Trigonal Na2BaSnCl6 from first principles

Na2BaSnCl6 was modelled from Na2SrSnCl6 (R3) by replacing Sr by Ba.

How was it computed?
We optimised the atoms and lattice with plane-wave HSE06 in our DFT code, keeping the symmetry. For comparison we relaxed it with r2SCAN (our DFT code) and the hybrid B3LYP+SOC (our DFT code).

Computing times, on virtual CPUs of a shared AMD EPYC server
Method | k-points | One run
HSE06 (our DFT code) | 3×3×3 | 91 s on 1 CPU
r2SCAN (our DFT code) | 5×5×5 | 1.7 min on 1 CPU
r2SCAN+rVV10 (our DFT code) | 5×5×5 | 44 s on 2 CPUs
TASK (VASP) | 5×5×5 | not given
B3LYP+SOC (our DFT code) | 2×2×2 | 2.8 min on 2 CPUs
HSE06+BSE (VASP) | 4×4×4 | not given
One run is the wall time to compute the 10-atom cell from scratch, at fixed geometry with those k-points, plus any analysis of its bands, orbitals and charges, which differs between methods. Semilocal runs correct the energies, forces and stresses of HSE06 (our DFT code) and B3LYP+SOC (our DFT code) for a coarse k-mesh, and a single run's time leaves them out. The time of a method with +BSE in its name includes its semilocal bands and screening, but not the run whose gap it borrows.

B3LYP is a global hybrid with parameters that were fitted to molecules.

Where are the atoms?
The crystal is trigonal (R3). Its primitive cell in POSCAR format:
Na2BaSnCl6
1.0
3.6832 2.1265 6.3734
-3.6832 2.1265 6.3734
0 -4.253 6.3734
Na Cl Ba Sn
2 6 1 1
Direct
0.9969 0.9969 0.9969
0.507 0.507 0.507
0.2165 0.6142 0.8817
0.6142 0.8817 0.2165
0.8817 0.2165 0.6142
0.135 0.6974 0.3626
0.6974 0.3626 0.135
0.3626 0.135 0.6974
0.7923 0.7923 0.7923
0.3026 0.3026 0.3026

Ba has 6 Cl at 3.08 to 3.09 Å; Na has 6 Cl at 2.75 to 2.94 Å; Sn has 6 Cl at 2.77 to 2.97 Å.

What does the calculation predict?
Property | HSE06 | r2SCAN | B3LYP+SOC
Band gap (eV) | 4.77 | 4.10 | 5.13
Formation energy (eV/atom) | −1.889 | −2.020 | n/a
Volume per atom (Å³) | 29.95 | 29.04 | 31.19
Bulk modulus (GPa) | n/a | n/a | 17
Harmonic-mean electron mass (m_e) | n/a | 1.178 | n/a
Shear modulus (GPa) | n/a | n/a | 7

In HSE06 the gap is direct. TASK in the program VASP disagrees on the harmonic-mean electron mass, giving 2.390 m_e. LDA in the program VASP disagrees on the volume per atom, giving 26.58 Å³. Excitons were added by the Bethe-Salpeter equation (HSE06+BSE, in VASP), on PBEsol bands moved rigidly to the gap of HSE06. In tests, such excitons' binding energies lay up to 35% above those of published calculations. The ions are held still. In a polar crystal their screening weakens the real binding, at times severalfold if it is well under 1 eV. The equation's k-mesh and limited bands can put its refractive index 5% off, or 10% near the absorption edge. HSE06's gap is often 1 to 3 eV too narrow in a wide-gap crystal, and about 1 eV in a thin film, which puts the excitons too low by as much, and an index up to 15% too high. In HSE06+BSE, the lowest direct exciton's binding energy is 0.91 eV, the lowest bright exciton's energy is 3.86 eV and the mean refractive index at 589 nm is 2.02. The binding energy counts from the smallest direct gap, and that exciton is bright.

What is known of its stability?
At 0 K, HSE06 finds no imaginary vibration at the zone centre.